Cu8O3S (P-42m)

The starting structure is that of Cu2O (Pn-3m), with 1/4 of the O replaced by S in one ordered arrangement.

VASP relaxed the cell in PBEsol, with PBE PAW potentials (O, S, Cu), a 520 eV cutoff, Gaussian smearing of 0.02 eV. That geometry also served for r2SCAN (VASP). A copy was also relaxed with the machine-learned potential MACE-MPA-0+D3(BJ).

Computing times, on virtual CPUs of a shared server
Method | k-points | One run
PBEsol (VASP) | 6×6×3 | 3.4 min on 1 CPU
r2SCAN (VASP) | 6×6×3 | 5.5 min on 4 CPUs
MACE-MPA-0+D3(BJ) | n/a | under 1 s on 1 CPU
One run is the wall time to compute the 12-atom cell from scratch, at fixed geometry with those k-points, plus any analysis of its bands, orbitals and charges, which differs between methods.

The formation energy's elemental references include the S8 molecule.

The crystal is tetragonal (P-42m). Its primitive cell in POSCAR format:
Cu8O3S
1.0
3.0646 0 3.0646
3.0646 0 -3.0646
0 8.9551 0
O S Cu
3 1 8
Direct
0 0 0.7238
0.5 0.5 0.5
0 0 0.2762
0.5 0.5 0
0.7608 0.2392 0.1516
0.7608 0.7608 0.8484
0.2392 0.2392 0.8484
0.2392 0.7608 0.1516
0.7487 0.2513 0.6136
0.7487 0.7487 0.3864
0.2513 0.2513 0.3864
0.2513 0.7487 0.6136

At 0 K, MACE-MPA-0+D3(BJ) finds it unstable against strain.

Property | Method and value
Band gap (eV) | PBEsol gives 0.68, r2SCAN gives 0.95
Formation energy (eV/atom) | PBEsol gives −0.317, MACE-MPA-0+D3(BJ) gives −0.311
Volume per atom (Å³) | PBEsol gives 14.02, MACE-MPA-0+D3(BJ) gives 13.90
Harmonic-mean electron mass (m_e) | PBEsol gives 0.352

In PBEsol the gap is direct; the valence edge is mainly Cu d; the conduction edge is mainly Cu d. In GPAW, PBEsol gives a formation energy of −0.270 eV/atom. Local-orbital PBEsol in the program GPAW disagrees on the harmonic-mean electron mass, giving 0.760 m_e.